Relaxed structures: PdNi2

Films of PdNi2 with (10-10) faces were cut to different thicknesses. Each has the bulk's composition, and bare surfaces. Indices refer to the conventional cell of the ordered crystal (P-3m1). On the cubic axes of the simpler crystal in which Ni and Pd aren't told apart, (10-10) is of the type {211}. The in-plane lattice was held at the bulk's, and all atoms relaxed.

The (10-10) surface of PdNi2 (P-3m1), 4.5 Å film, spin-polarized, relaxed in r2SCAN:
12
Lattice="2.6121 0 0 0 12.4641 0 0 0 16.7369" pbc="T T F"
Pd 0 11.148 6.573
Ni 0 5.177 6.753
Ni 1.306 3.253 7.242
Ni 1.306 9.183 7.441
Pd 0 1.127 7.729
Ni 0 7.216 7.974
Ni 1.306 5.248 8.763
Pd 1.306 11.338 9.008
Ni 0 3.281 9.296
Ni 0 9.211 9.495
Ni 1.306 7.287 9.984
Pd 1.306 1.316 10.164

The (10-10) surface of PdNi2 (P-3m1), 4.5 Å film, spin-polarized, relaxed in PBEsol:
12
Lattice="2.589 0 0 0 12.396 0 0 0 16.7369" pbc="T T F"
Pd 0 11.089 6.605
Ni 0 5.103 6.835
Ni 1.294 3.201 7.295
Ni 1.294 9.117 7.443
Pd 0 1.079 7.724
Ni 0 7.172 7.917
Ni 1.294 5.224 8.82
Pd 1.294 11.317 9.013
Ni 0 3.279 9.294
Ni 0 9.195 9.442
Ni 1.294 7.293 9.902
Pd 1.294 1.307 10.132

The (10-10) surface of PdNi2 (P-3m1), 6.7 Å film, spin-polarized, relaxed in r2SCAN:
18
Lattice="2.6121 0 0 0 12.4641 0 0 0 18.979" pbc="T T F"
Pd 0 11.074 6.41
Ni 0 5.215 6.809
Ni 1.306 3.291 7.29
Ni 1.306 9.156 7.461
Pd 0 1.127 7.701
Ni 0 7.232 8.113
Ni 1.306 5.221 8.826
Pd 1.306 11.326 8.783
Ni 0 3.194 9.382
Ni 0 9.27 9.597
Pd 1.306 1.138 10.196
Ni 1.306 7.243 10.153
Ni 0 5.232 10.866
Pd 0 11.337 11.278
Ni 1.306 3.308 11.518
Ni 1.306 9.173 11.689
Ni 0 7.249 12.17
Pd 0 1.391 12.569

The (10-10) surface of PdNi2 (P-3m1), 6.7 Å film, spin-polarized, relaxed in PBEsol:
18
Lattice="2.589 0 0 0 12.396 0 0 0 18.979" pbc="T T F"
Pd 0 11.012 6.481
Ni 0 5.12 6.867
Ni 1.294 3.204 7.387
Ni 1.294 9.064 7.483
Pd 0 1.063 7.692
Ni 0 7.157 8.072
Ni 1.294 5.196 8.838
Pd 1.294 11.256 8.835
Ni 0 3.224 9.437
Ni 0 9.172 9.542
Pd 1.294 1.14 10.144
Ni 1.294 7.2 10.141
Ni 0 5.239 10.907
Pd 0 11.333 11.287
Ni 1.294 3.332 11.496
Ni 1.294 9.192 11.592
Ni 0 7.276 12.112
Pd 0 1.384 12.498
